Computed properties of BaCa2Y (P4/mmm)

The starting structure is a calculated one from the Alexandria database (agm004239755).

r2SCAN: meta-GGA DFT (our DFT code), gave the structure
HSE06: hybrid DFT (our DFT code), relaxed for itself

Computing times, on virtual CPUs of a shared AMD EPYC server
Method | k-points | One run
r2SCAN (our DFT code) | 9×9×4 | 31 s on 1 CPU
r2SCAN+SOC (our DFT code) | 9×9×4 | 2.9 min on 2 CPUs
rMS-RPBEl (VASP) | 9×9×4 | not given
HSE03 (our DFT code) | 7×7×3 | 29 s on 2 CPUs
HSE06 (our DFT code) | 7×7×3 | 30 s on 2 CPUs
One run is the wall time to compute the 4-atom cell from scratch, at fixed geometry with those k-points, plus any analysis of its bands, orbitals and charges, which differs between methods.

The plasma energy is the unscreened one, from the bands' slopes on the Fermi surface, which was sampled on a fine grid of its own, and not on the k-mesh. It is not the plasmon's energy, which is shifted by transitions between bands. Among metals that have been measured, Drude fits to optical data mostly come within 10% of such values for simple and noble metals. They are up to about 40% lower for transition metals and their compounds, and lower still for strongly correlated ones. The mean over directions is a root mean square. The product ρλ of resistivity and mean free path follows from the Fermi surface alone, which was sampled on a fine grid of its own, and not on the k-mesh. It assumes one mean free path λ for all electrons, and gives neither ρ nor λ by itself. The smaller it is, the less resistivity a thin film's or wire's surfaces add. As a guide to real films it is rough: among metals that have been measured, fits to resistivity against thickness match it for some, and are larger for most, at times tenfold. The mean over directions is a harmonic one, and can be far from the value in any one direction: here the values in the basal plane and along c differ by a factor of up to 1.6. HSE06 tends to make a metal's bands too wide and its moments too large, so a GGA is often nearer to measurement.

The crystal is tetragonal (P4/mmm). Its primitive cell in POSCAR format:
BaCa2Y
1.0
4.2384 0 0
0 4.2384 0
0 0 9.8384
Ca Y Ba
2 1 1
Direct
0.5 0.5 0.2905
0.5 0.5 0.7095
0 0 0.5
0 0 0

Property | r2SCAN | HSE06
Formation energy (eV/atom) | 0.110 | 0.119
Volume per atom (Å³) | 44.18 | 45.07
Drude plasma energy (mean over directions), in eV | 2.05 | n/a
Resistivity times mean free path, ρλ (mean over directions), in 10⁻¹⁶ Ω m² | 27.9 | n/a

It has no band gap in r2SCAN. It has none in HSE03 or HSE06 either.

At 0 K, r2SCAN finds no imaginary vibration at the zone centre, though PBEsol in our DFT code finds an imaginary vibration in a supercell of 72 atoms, which may only come from too few k-points. In r2SCAN it is unstable against its elements.